Relaxed structures: CoAl2O4

One point defect at a time was put into CoAl2O4: O vacancy; Co vacancy; Al-on-Co antisite. The perfect cell has 56 atoms. Its lattice was held, and the atoms relaxed.

A neutral O vacancy in CoAl2O4 (Fd-3m), 56-atom cell, spin-polarized, relaxed in r2SCAN:
{"group": "R3m", "cell": {"a": 11.44, "c": 14.011}, "sites": [["Al", "3a", 0, 0, 0.1227], ["Al", "9b", 0.001, 0.5005, 0.1248], ["Al", "9b", 0.0834, 0.1669, 0.2904], ["Al", "9b", 0.1695, 0.0847, 0.9564], ["Al", "18c", 0.0859, 0.4189, 0.2929], ["Co", "3a", 0, 0, 0.4991], ["Co", "3a", 0, 0, 0.7743], ["Co", "9b", 0.0005, 0.5003, 0.7494], ["Co", "9b", 0.0027, 0.5014, 0.5003], ["O", "3a", 0, 0, 0.3589], ["O", "9b", 0.0731, 0.1463, 0.0319], ["O", "9b", 0.0925, 0.1849, 0.5466], ["O", "9b", 0.1476, 0.0738, 0.2107], ["O", "9b", 0.1667, 0.3334, 0.6942], ["O", "9b", 0.1673, 0.3346, 0.2228], ["O", "9b", 0.1832, 0.0916, 0.7064], ["O", "18c", 0.0191, 0.2594, 0.3697], ["O", "18c", 0.0913, 0.4044, 0.5465]]}

A neutral O vacancy in CoAl2O4 (Fd-3m), 56-atom cell, spin-polarized, relaxed in PBEsol:
{"group": "R3m", "cell": {"a": 11.432, "c": 14.002}, "sites": [["Al", "3a", 0, 0, 0.1226], ["Al", "9b", 0.0013, 0.5007, 0.1249], ["Al", "9b", 0.0834, 0.1669, 0.29], ["Al", "9b", 0.1697, 0.0848, 0.9563], ["Al", "18c", 0.0861, 0.419, 0.2931], ["Co", "3a", 0, 0, 0.4984], ["Co", "3a", 0, 0, 0.7732], ["Co", "9b", 0.0004, 0.5002, 0.7494], ["Co", "9b", 0.0041, 0.502, 0.5003], ["O", "3a", 0, 0, 0.3591], ["O", "9b", 0, 0.5, 0.3615], ["O", "9b", 0.0736, 0.1471, 0.0319], ["O", "9b", 0.0919, 0.1838, 0.5466], ["O", "9b", 0.1486, 0.0743, 0.2103], ["O", "9b", 0.1674, 0.3347, 0.2222], ["O", "9b", 0.1825, 0.0913, 0.7069], ["O", "18c", 0.0184, 0.2589, 0.3699], ["O", "18c", 0.0908, 0.4043, 0.5465]]}

A neutral Co vacancy in CoAl2O4 (Fd-3m), 56-atom cell, spin-polarized, relaxed in r2SCAN:
{"group": "P-43m", "cell": {"a": 8.089}, "sites": [["Al", "4e", 0.1249, 0.1249, 0.8751], ["Al", "12i", 0.1308, 0.376, 0.624], ["Co", "3d", 0, 0, 0.5], ["Co", "4e", 0.2527, 0.2527, 0.2527], ["O", "4e", 0.1117, 0.1117, 0.1117], ["O", "4e", 0.3551, 0.3551, 0.6449], ["O", "12i", 0.1089, 0.3879, 0.3879], ["O", "12i", 0.1356, 0.1356, 0.6397]]}

A neutral Co vacancy in CoAl2O4 (Fd-3m), 56-atom cell, spin-polarized, relaxed in PBEsol:
{"group": "P-43m", "cell": {"a": 8.084}, "sites": [["Al", "4e", 0.1249, 0.1249, 0.8751], ["Al", "12i", 0.1306, 0.3758, 0.6242], ["Co", "3d", 0, 0, 0.5], ["Co", "4e", 0.2522, 0.2522, 0.2522], ["O", "4e", 0.112, 0.112, 0.112], ["O", "4e", 0.3554, 0.3554, 0.6446], ["O", "12i", 0.1094, 0.3873, 0.3873], ["O", "12i", 0.1351, 0.1351, 0.6392]]}

A neutral Al-on-Co antisite in CoAl2O4 (Fd-3m), 56-atom cell, spin-polarized, relaxed in r2SCAN:
{"group": "P-43m", "cell": {"a": 8.089}, "sites": [["Al", "1b", 0.5, 0.5, 0.5], ["Al", "4e", 0.1257, 0.1257, 0.8743], ["Al", "12i", 0.1238, 0.376, 0.624], ["Co", "3d", 0, 0, 0.5], ["Co", "4e", 0.249, 0.249, 0.249], ["O", "4e", 0.1101, 0.1101, 0.1101], ["O", "4e", 0.3714, 0.3714, 0.6286], ["O", "12i", 0.1108, 0.3899, 0.3899], ["O", "12i", 0.1434, 0.1434, 0.6377]]}

A neutral Al-on-Co antisite in CoAl2O4 (Fd-3m), 56-atom cell, spin-polarized, relaxed in PBEsol:
{"group": "P-43m", "cell": {"a": 8.084}, "sites": [["Al", "1b", 0.5, 0.5, 0.5], ["Al", "4e", 0.1255, 0.1255, 0.8745], ["Al", "12i", 0.1238, 0.3759, 0.6241], ["Co", "3d", 0, 0, 0.5], ["Co", "4e", 0.2485, 0.2485, 0.2485], ["O", "4e", 0.1105, 0.1105, 0.1105], ["O", "4e", 0.3707, 0.3707, 0.6293], ["O", "12i", 0.1118, 0.3894, 0.3894], ["O", "12i", 0.1421, 0.1421, 0.6376]]}
